Relaxed structures: MgCd2Zn3S6

In MgCd2Zn3S6, every S atom was replaced by O, Se or Te. Each began in the structure of MgCd2Zn3S6, and the atoms and the lattice relaxed within its symmetry.

MgCd2Zn3S6 (P3m1), relaxed in LDA (VASP):
{"group": "P3m1", "cell": {"a": 3.881, "c": 19.229}, "sites": [["Cd", "1b", "1/3", "2/3", 0.4915], ["Cd", "1c", "2/3", "1/3", 0.6731], ["Mg", "1a", 0, 0, 0.846], ["S", "1a", 0, 0, 0.4392], ["S", "1a", 0, 0, 0.9721], ["S", "1b", "1/3", "2/3", 0.1283], ["S", "1b", "1/3", "2/3", 0.6202], ["S", "1c", "2/3", "1/3", 0.2841], ["S", "1c", "2/3", "1/3", 0.8021], ["Zn", "1a", 0, 0, 0.3202], ["Zn", "1b", "1/3", "2/3", 0.0088], ["Zn", "1c", "2/3", "1/3", 0.1645]]}

MgCd2Zn3S6 (P3m1), relaxed in mBEEF (VASP):
{"group": "P3m1", "cell": {"a": 3.964, "c": 19.649}, "sites": [["Cd", "1b", "1/3", "2/3", 0.4929], ["Cd", "1c", "2/3", "1/3", 0.6744], ["Mg", "1a", 0, 0, 0.8452], ["S", "1a", 0, 0, 0.4413], ["S", "1a", 0, 0, 0.9693], ["S", "1b", "1/3", "2/3", 0.126], ["S", "1b", "1/3", "2/3", 0.6223], ["S", "1c", "2/3", "1/3", 0.2834], ["S", "1c", "2/3", "1/3", 0.8038], ["Zn", "1a", 0, 0, 0.3219], ["Zn", "1b", "1/3", "2/3", 0.0067], ["Zn", "1c", "2/3", "1/3", 0.1628]]}

MgCd2Zn3S6 (P3m1), relaxed in B3LYP (VASP):
{"group": "P3m1", "cell": {"a": 4.015, "c": 19.819}, "sites": [["Cd", "1b", "1/3", "2/3", 0.4922], ["Cd", "1c", "2/3", "1/3", 0.6736], ["Mg", "1a", 0, 0, 0.8447], ["S", "1a", 0, 0, 0.4411], ["S", "1a", 0, 0, 0.969], ["S", "1b", "1/3", "2/3", 0.1269], ["S", "1b", "1/3", "2/3", 0.6218], ["S", "1c", "2/3", "1/3", 0.2843], ["S", "1c", "2/3", "1/3", 0.8035], ["Zn", "1a", 0, 0, 0.3215], ["Zn", "1b", "1/3", "2/3", 0.0071], ["Zn", "1c", "2/3", "1/3", 0.1643]]}

MgCd2Zn3S6 (P3m1), relaxed in PBEsol+D3(BJ) (SIESTA):
{"group": "P3m1", "cell": {"a": 3.909, "c": 19.371}, "sites": [["Cd", "1b", "1/3", "2/3", 0.4917], ["Cd", "1c", "2/3", "1/3", 0.6726], ["Mg", "1a", 0, 0, 0.8454], ["S", "1a", 0, 0, 0.4401], ["S", "1a", 0, 0, 0.9714], ["S", "1b", "1/3", "2/3", 0.1285], ["S", "1b", "1/3", "2/3", 0.6202], ["S", "1c", "2/3", "1/3", 0.2846], ["S", "1c", "2/3", "1/3", 0.8014], ["Zn", "1a", 0, 0, 0.3206], ["Zn", "1b", "1/3", "2/3", 0.0088], ["Zn", "1c", "2/3", "1/3", 0.1648]]}

MgCd2Zn3O6 (P3m1), relaxed in r2SCAN (our DFT code):
{"group": "P3m1", "cell": {"a": 3.309, "c": 16.644}, "sites": [["Cd", "1b", "1/3", "2/3", 0.492], ["Cd", "1c", "2/3", "1/3", 0.6822], ["Mg", "1a", 0, 0, 0.8502], ["O", "1a", 0, 0, 0.4328], ["O", "1a", 0, 0, 0.9681], ["O", "1b", "1/3", "2/3", 0.1243], ["O", "1b", "1/3", "2/3", 0.6224], ["O", "1c", "2/3", "1/3", 0.2792], ["O", "1c", "2/3", "1/3", 0.8143], ["Zn", "1a", 0, 0, 0.3164], ["Zn", "1b", "1/3", "2/3", 0.0067], ["Zn", "1c", "2/3", "1/3", 0.1615]]}

MgCd2Zn3O6 (P3m1), relaxed in PBEsol (our DFT code):
{"group": "P3m1", "cell": {"a": 3.306, "c": 16.599}, "sites": [["Cd", "1b", "1/3", "2/3", 0.4923], ["Cd", "1c", "2/3", "1/3", 0.6821], ["Mg", "1a", 0, 0, 0.8495], ["O", "1a", 0, 0, 0.4332], ["O", "1a", 0, 0, 0.9683], ["O", "1b", "1/3", "2/3", 0.1245], ["O", "1b", "1/3", "2/3", 0.6224], ["O", "1c", "2/3", "1/3", 0.2795], ["O", "1c", "2/3", "1/3", 0.8138], ["Zn", "1a", 0, 0, 0.3165], ["Zn", "1b", "1/3", "2/3", 0.0065], ["Zn", "1c", "2/3", "1/3", 0.1615]]}

MgCd2Zn3O6 (P3m1), relaxed in B3LYP (VASP):
{"group": "P3m1", "cell": {"a": 3.365, "c": 16.815}, "sites": [["Cd", "1b", "1/3", "2/3", 0.492], ["Cd", "1c", "2/3", "1/3", 0.6814], ["Mg", "1a", 0, 0, 0.8496], ["O", "1a", 0, 0, 0.4347], ["O", "1a", 0, 0, 0.9667], ["O", "1b", "1/3", "2/3", 0.1238], ["O", "1b", "1/3", "2/3", 0.6233], ["O", "1c", "2/3", "1/3", 0.2798], ["O", "1c", "2/3", "1/3", 0.814], ["Zn", "1a", 0, 0, 0.3175], ["Zn", "1b", "1/3", "2/3", 0.0057], ["Zn", "1c", "2/3", "1/3", 0.1616]]}

MgCd2Zn3O6 (P3m1), relaxed in HSE06 (VASP):
{"group": "P3m1", "cell": {"a": 3.333, "c": 16.679}, "sites": [["Cd", "1b", "1/3", "2/3", 0.4922], ["Cd", "1c", "2/3", "1/3", 0.6815], ["Mg", "1a", 0, 0, 0.8495], ["O", "1a", 0, 0, 0.4346], ["O", "1a", 0, 0, 0.967], ["O", "1b", "1/3", "2/3", 0.1239], ["O", "1b", "1/3", "2/3", 0.6231], ["O", "1c", "2/3", "1/3", 0.2798], ["O", "1c", "2/3", "1/3", 0.8136], ["Zn", "1a", 0, 0, 0.3173], ["Zn", "1b", "1/3", "2/3", 0.0059], ["Zn", "1c", "2/3", "1/3", 0.1616]]}

MgCd2Zn3Se6 (P3m1), relaxed in r2SCAN (our DFT code):
{"group": "P3m1", "cell": {"a": 4.138, "c": 20.457}, "sites": [["Cd", "1b", "1/3", "2/3", 0.4919], ["Cd", "1c", "2/3", "1/3", 0.6724], ["Mg", "1a", 0, 0, 0.8447], ["Se", "1a", 0, 0, 0.4409], ["Se", "1a", 0, 0, 0.9707], ["Se", "1b", "1/3", "2/3", 0.1281], ["Se", "1b", "1/3", "2/3", 0.6207], ["Se", "1c", "2/3", "1/3", 0.2848], ["Se", "1c", "2/3", "1/3", 0.8014], ["Zn", "1a", 0, 0, 0.3213], ["Zn", "1b", "1/3", "2/3", 0.0083], ["Zn", "1c", "2/3", "1/3", 0.1648]]}

MgCd2Zn3Se6 (P3m1), relaxed in PBEsol (our DFT code):
{"group": "P3m1", "cell": {"a": 4.114, "c": 20.329}, "sites": [["Cd", "1b", "1/3", "2/3", 0.4919], ["Cd", "1c", "2/3", "1/3", 0.6716], ["Mg", "1a", 0, 0, 0.8446], ["Se", "1a", 0, 0, 0.4413], ["Se", "1a", 0, 0, 0.9713], ["Se", "1b", "1/3", "2/3", 0.1285], ["Se", "1b", "1/3", "2/3", 0.6204], ["Se", "1c", "2/3", "1/3", 0.2852], ["Se", "1c", "2/3", "1/3", 0.8002], ["Zn", "1a", 0, 0, 0.3215], ["Zn", "1b", "1/3", "2/3", 0.0085], ["Zn", "1c", "2/3", "1/3", 0.165]]}

MgCd2Zn3Se6 (P3m1), relaxed in B3LYP (VASP):
{"group": "P3m1", "cell": {"a": 4.217, "c": 20.795}, "sites": [["Cd", "1b", "1/3", "2/3", 0.4927], ["Cd", "1c", "2/3", "1/3", 0.6726], ["Mg", "1a", 0, 0, 0.8435], ["Se", "1a", 0, 0, 0.4426], ["Se", "1a", 0, 0, 0.9685], ["Se", "1b", "1/3", "2/3", 0.1271], ["Se", "1b", "1/3", "2/3", 0.6219], ["Se", "1c", "2/3", "1/3", 0.2851], ["Se", "1c", "2/3", "1/3", 0.802], ["Zn", "1a", 0, 0, 0.3225], ["Zn", "1b", "1/3", "2/3", 0.0068], ["Zn", "1c", "2/3", "1/3", 0.1646]]}

MgCd2Zn3Se6 (P3m1), relaxed in HSE06 (VASP):
{"group": "P3m1", "cell": {"a": 4.157, "c": 20.503}, "sites": [["Cd", "1b", "1/3", "2/3", 0.4924], ["Cd", "1c", "2/3", "1/3", 0.6722], ["Mg", "1a", 0, 0, 0.844], ["Se", "1a", 0, 0, 0.4421], ["Se", "1a", 0, 0, 0.9697], ["Se", "1b", "1/3", "2/3", 0.1277], ["Se", "1b", "1/3", "2/3", 0.6213], ["Se", "1c", "2/3", "1/3", 0.2852], ["Se", "1c", "2/3", "1/3", 0.8013], ["Zn", "1a", 0, 0, 0.322], ["Zn", "1b", "1/3", "2/3", 0.0074], ["Zn", "1c", "2/3", "1/3", 0.1647]]}

MgCd2Zn3Te6 (P3m1), relaxed in PBEsol (our DFT code):
{"group": "P3m1", "cell": {"a": 4.423, "c": 21.832}, "sites": [["Cd", "1b", "1/3", "2/3", 0.4923], ["Cd", "1c", "2/3", "1/3", 0.6691], ["Mg", "1a", 0, 0, 0.8434], ["Te", "1a", 0, 0, 0.4434], ["Te", "1a", 0, 0, 0.9714], ["Te", "1b", "1/3", "2/3", 0.1291], ["Te", "1b", "1/3", "2/3", 0.62], ["Te", "1c", "2/3", "1/3", 0.2865], ["Te", "1c", "2/3", "1/3", 0.797], ["Zn", "1a", 0, 0, 0.3231], ["Zn", "1b", "1/3", "2/3", 0.0087], ["Zn", "1c", "2/3", "1/3", 0.1659]]}

MgCd2Zn3Te6 (P3m1), relaxed in LDA (VASP):
{"group": "P3m1", "cell": {"a": 4.379, "c": 21.623}, "sites": [["Cd", "1b", "1/3", "2/3", 0.4922], ["Cd", "1c", "2/3", "1/3", 0.6691], ["Mg", "1a", 0, 0, 0.8435], ["Te", "1a", 0, 0, 0.4433], ["Te", "1a", 0, 0, 0.9715], ["Te", "1b", "1/3", "2/3", 0.1292], ["Te", "1b", "1/3", "2/3", 0.6199], ["Te", "1c", "2/3", "1/3", 0.2866], ["Te", "1c", "2/3", "1/3", 0.7969], ["Zn", "1a", 0, 0, 0.3231], ["Zn", "1b", "1/3", "2/3", 0.0087], ["Zn", "1c", "2/3", "1/3", 0.166]]}

MgCd2Zn3Te6 (P3m1), relaxed in mBEEF (VASP):
{"group": "P3m1", "cell": {"a": 4.476, "c": 21.993}, "sites": [["Cd", "1b", "1/3", "2/3", 0.4928], ["Cd", "1c", "2/3", "1/3", 0.6692], ["Mg", "1a", 0, 0, 0.8418], ["Te", "1a", 0, 0, 0.4451], ["Te", "1a", 0, 0, 0.969], ["Te", "1b", "1/3", "2/3", 0.1282], ["Te", "1b", "1/3", "2/3", 0.6209], ["Te", "1c", "2/3", "1/3", 0.2872], ["Te", "1c", "2/3", "1/3", 0.7976], ["Zn", "1a", 0, 0, 0.3248], ["Zn", "1b", "1/3", "2/3", 0.0073], ["Zn", "1c", "2/3", "1/3", 0.166]]}

MgCd2Zn3Te6 (P3m1), relaxed in B3LYP (VASP):
{"group": "P3m1", "cell": {"a": 4.547, "c": 22.396}, "sites": [["Cd", "1b", "1/3", "2/3", 0.4933], ["Cd", "1c", "2/3", "1/3", 0.6703], ["Mg", "1a", 0, 0, 0.8421], ["Te", "1a", 0, 0, 0.4449], ["Te", "1a", 0, 0, 0.9684], ["Te", "1b", "1/3", "2/3", 0.1276], ["Te", "1b", "1/3", "2/3", 0.6217], ["Te", "1c", "2/3", "1/3", 0.2864], ["Te", "1c", "2/3", "1/3", 0.7989], ["Zn", "1a", 0, 0, 0.3241], ["Zn", "1b", "1/3", "2/3", 0.0069], ["Zn", "1c", "2/3", "1/3", 0.1654]]}

MgCd2Zn3Te6 (P3m1), relaxed in PBEsol+D3(BJ) (SIESTA):
{"group": "P3m1", "cell": {"a": 4.414, "c": 21.735}, "sites": [["Cd", "1b", "1/3", "2/3", 0.4928], ["Cd", "1c", "2/3", "1/3", 0.6693], ["Mg", "1a", 0, 0, 0.843], ["Te", "1a", 0, 0, 0.4442], ["Te", "1a", 0, 0, 0.9705], ["Te", "1b", "1/3", "2/3", 0.129], ["Te", "1b", "1/3", "2/3", 0.6205], ["Te", "1c", "2/3", "1/3", 0.2868], ["Te", "1c", "2/3", "1/3", 0.7973], ["Zn", "1a", 0, 0, 0.3232], ["Zn", "1b", "1/3", "2/3", 0.0079], ["Zn", "1c", "2/3", "1/3", 0.1655]]}

MgCd2Zn3Se6 (P3m1), held on the lattice of MgCd2Zn3S6, relaxed in r2SCAN (our DFT code):
{"group": "P3m1", "cell": {"a": 3.944, "c": 19.536}, "sites": [["Cd", "1b", "1/3", "2/3", 0.4927], ["Cd", "1c", "2/3", "1/3", 0.6752], ["Mg", "1a", 0, 0, 0.8464], ["Se", "1a", 0, 0, 0.4388], ["Se", "1a", 0, 0, 0.9714], ["Se", "1b", "1/3", "2/3", 0.1278], ["Se", "1b", "1/3", "2/3", 0.6208], ["Se", "1c", "2/3", "1/3", 0.2838], ["Se", "1c", "2/3", "1/3", 0.8037], ["Zn", "1a", 0, 0, 0.3188], ["Zn", "1b", "1/3", "2/3", 0.0074], ["Zn", "1c", "2/3", "1/3", 0.1632]]}

MgCd2Zn3Se6 (P3m1), held on the lattice of MgCd2Zn3S6, relaxed in PBEsol (our DFT code):
{"group": "P3m1", "cell": {"a": 3.919, "c": 19.4}, "sites": [["Cd", "1b", "1/3", "2/3", 0.4926], ["Cd", "1c", "2/3", "1/3", 0.6747], ["Mg", "1a", 0, 0, 0.8465], ["Se", "1a", 0, 0, 0.4389], ["Se", "1a", 0, 0, 0.972], ["Se", "1b", "1/3", "2/3", 0.1282], ["Se", "1b", "1/3", "2/3", 0.6205], ["Se", "1c", "2/3", "1/3", 0.2841], ["Se", "1c", "2/3", "1/3", 0.8029], ["Zn", "1a", 0, 0, 0.3188], ["Zn", "1b", "1/3", "2/3", 0.0075], ["Zn", "1c", "2/3", "1/3", 0.1633]]}

MgCd2Zn3Se6 (P3m1), held on the lattice of MgCd2Zn3S6, relaxed in B3LYP (VASP):
{"group": "P3m1", "cell": {"a": 4.015, "c": 19.825}, "sites": [["Cd", "1b", "1/3", "2/3", 0.4933], ["Cd", "1c", "2/3", "1/3", 0.6752], ["Mg", "1a", 0, 0, 0.8449], ["Se", "1a", 0, 0, 0.4405], ["Se", "1a", 0, 0, 0.9693], ["Se", "1b", "1/3", "2/3", 0.127], ["Se", "1b", "1/3", "2/3", 0.6219], ["Se", "1c", "2/3", "1/3", 0.2842], ["Se", "1c", "2/3", "1/3", 0.8042], ["Zn", "1a", 0, 0, 0.32], ["Zn", "1b", "1/3", "2/3", 0.0063], ["Zn", "1c", "2/3", "1/3", 0.1632]]}

MgCd2Zn3Se6 (P3m1), held on the lattice of MgCd2Zn3S6, relaxed in HSE06 (VASP):
{"group": "P3m1", "cell": {"a": 3.962, "c": 19.567}, "sites": [["Cd", "1b", "1/3", "2/3", 0.4929], ["Cd", "1c", "2/3", "1/3", 0.6749], ["Mg", "1a", 0, 0, 0.8456], ["Se", "1a", 0, 0, 0.4399], ["Se", "1a", 0, 0, 0.9705], ["Se", "1b", "1/3", "2/3", 0.1275], ["Se", "1b", "1/3", "2/3", 0.6213], ["Se", "1c", "2/3", "1/3", 0.2842], ["Se", "1c", "2/3", "1/3", 0.8037], ["Zn", "1a", 0, 0, 0.3194], ["Zn", "1b", "1/3", "2/3", 0.0067], ["Zn", "1c", "2/3", "1/3", 0.1632]]}
